Relaxed structures: CdHg3I8

One point defect at a time was put into CdHg3I8: I vacancy (next to 1 Cd and 1 Hg); I vacancy (next to 2 Hg). The perfect cell has 24 atoms. Its lattice was held, and the atoms relaxed.

A neutral I vacancy (next to 1 Cd and 1 Hg) in CdHg3I8 (P-42m), 24-atom cell, spin-polarized, relaxed in PBE+D3(BJ) (Quantum ESPRESSO) (doubtful: a reported test of magnetic order or of stability may not show what is said of it):
23
Lattice="-6.2299 6.2299 0 -6.2299 -6.2299 0 6.2299 0 12.4198" pbc="T T T"
Hg -2.611 -2.611 0.702
I -4.776 1.454 1.617
I -4.619 -4.619 1.774
I -7.867 -1.637 1.802
I -4.705 -1.597 4.438
I -7.827 1.525 4.438
I -1.605 1.461 4.407
I -4.769 4.625 4.407
Hg -0.09 -3.084 6.239
Hg -3.084 -0.09 6.239
Hg 3.051 -0.032 6.194
Hg -0.032 3.051 6.194
I -4.787 1.443 7.967
I 1.439 1.439 8.014
I -1.679 4.551 7.954
I -1.668 -1.668 8.103
I -1.598 -4.934 10.766
I 1.493 -1.845 10.787
I -4.934 -1.598 10.766
I -1.845 1.493 10.787
Cd -4.979 1.25 11.429
Hg -3.111 -3.111 12.318
Cd -0.148 -0.148 12.344

A neutral I vacancy (next to 2 Hg) in CdHg3I8 (P-42m), 24-atom cell, relaxed in PBE+D3(BJ) (Quantum ESPRESSO):
23
Lattice="-6.2299 6.2299 0 -6.2299 -6.2299 0 6.2299 0 12.4198" pbc="T T T"
Cd -6.229 0.001 0.024
Hg -3.13 3.1 0.052
I -1.537 -1.537 1.732
I -4.697 -4.697 1.758
I -7.772 -1.542 1.786
I -4.695 1.535 1.832
I -4.667 -1.7 4.416
I -1.383 1.536 4.407
I -7.93 1.563 4.416
I -4.694 4.847 4.407
Hg -3.433 0.35 5.941
Hg -5.88 2.797 5.941
Hg 3.126 0.006 6.314
Hg 0.006 3.126 6.314
I 1.56 1.56 8.101
I -1.589 4.641 8.073
I -4.748 1.482 8.213
I -1.539 -4.63 10.636
I -4.63 -1.539 10.636
I 1.537 -1.514 10.634
I -1.514 1.537 10.634
Cd -6.23 0 12.374
Hg -3.134 3.096 12.402
